Relaxed structures: PtPdV6Si4

In PtPdV6Si4, a fraction x of the Si atoms was replaced by Ge. Every composition used one cell of 12 atoms with 4 of these sites, and the atoms and the lattice relaxed.

PtPdV6Si3Ge (Pm), relaxed in PBEsol:
{"group": "Pm", "cell": {"a": 5.191, "b": 4.056, "c": 7.631, "beta": 95.4}, "sites": [["Ge", "1b", 0.3, 0.5, 0.627], ["Pd", "1a", 0.5696, 0, 0.5506], ["Pt", "1b", 0.3416, 0.5, 0.2994], ["Si", "1a", 0.1987, 0, 0.1292], ["Si", "1a", 0.6889, 0, 0.8767], ["Si", "1b", 0.8103, 0.5, 0.3685], ["V", "1a", 0.0569, 0, 0.4439], ["V", "1a", 0.16, 0, 0.8039], ["V", "1a", 0.6972, 0, 0.203], ["V", "1b", 0.4101, 0.5, 0.9633], ["V", "1b", 0.8502, 0.5, 0.7083], ["V", "1b", 0.9166, 0.5, 0.0263]]}

PtPdV6Si2Ge2 (Pm), relaxed in PBEsol:
{"group": "Pm", "cell": {"a": 5.249, "b": 4.043, "c": 7.642, "beta": 93.83}, "sites": [["Ge", "1a", 0.6855, 0, 0.8763], ["Ge", "1b", 0.8178, 0.5, 0.3682], ["Pd", "1a", 0.5615, 0, 0.5497], ["Pt", "1b", 0.3343, 0.5, 0.3], ["Si", "1a", 0.2011, 0, 0.1307], ["Si", "1b", 0.3046, 0.5, 0.6221], ["V", "1a", 0.0615, 0, 0.4575], ["V", "1a", 0.1604, 0, 0.8008], ["V", "1a", 0.6964, 0, 0.2027], ["V", "1b", 0.3976, 0.5, 0.9547], ["V", "1b", 0.8618, 0.5, 0.7067], ["V", "1b", 0.9175, 0.5, 0.0305]]}

PtPdV6SiGe3 (Pm), relaxed in PBEsol:
{"group": "Pm", "cell": {"a": 5.24, "b": 4.086, "c": 7.659, "beta": 93.99}, "sites": [["Ge", "1a", 0.198, 0, 0.1284], ["Ge", "1a", 0.6806, 0, 0.8763], ["Ge", "1b", 0.8264, 0.5, 0.3663], ["Pd", "1a", 0.563, 0, 0.5499], ["Pt", "1b", 0.3445, 0.5, 0.3086], ["Si", "1b", 0.3048, 0.5, 0.6252], ["V", "1a", 0.0639, 0, 0.4586], ["V", "1a", 0.1544, 0, 0.7953], ["V", "1a", 0.6986, 0, 0.2045], ["V", "1b", 0.3977, 0.5, 0.954], ["V", "1b", 0.8564, 0.5, 0.7062], ["V", "1b", 0.9116, 0.5, 0.0268]]}

PtPdV6Ge4 (Pm), relaxed in PBEsol:
{"group": "Pm", "cell": {"a": 5.231, "b": 4.119, "c": 7.711, "beta": 94.41}, "sites": [["Ge", "1a", 0.1955, 0, 0.1269], ["Ge", "1a", 0.6789, 0, 0.8784], ["Ge", "1b", 0.3062, 0.5, 0.6283], ["Ge", "1b", 0.8253, 0.5, 0.3662], ["Pd", "1a", 0.5723, 0, 0.5496], ["Pt", "1b", 0.3425, 0.5, 0.3027], ["V", "1a", 0.067, 0, 0.452], ["V", "1a", 0.1511, 0, 0.7968], ["V", "1a", 0.6988, 0, 0.2059], ["V", "1b", 0.4, 0.5, 0.9595], ["V", "1b", 0.8515, 0.5, 0.7085], ["V", "1b", 0.911, 0.5, 0.0253]]}
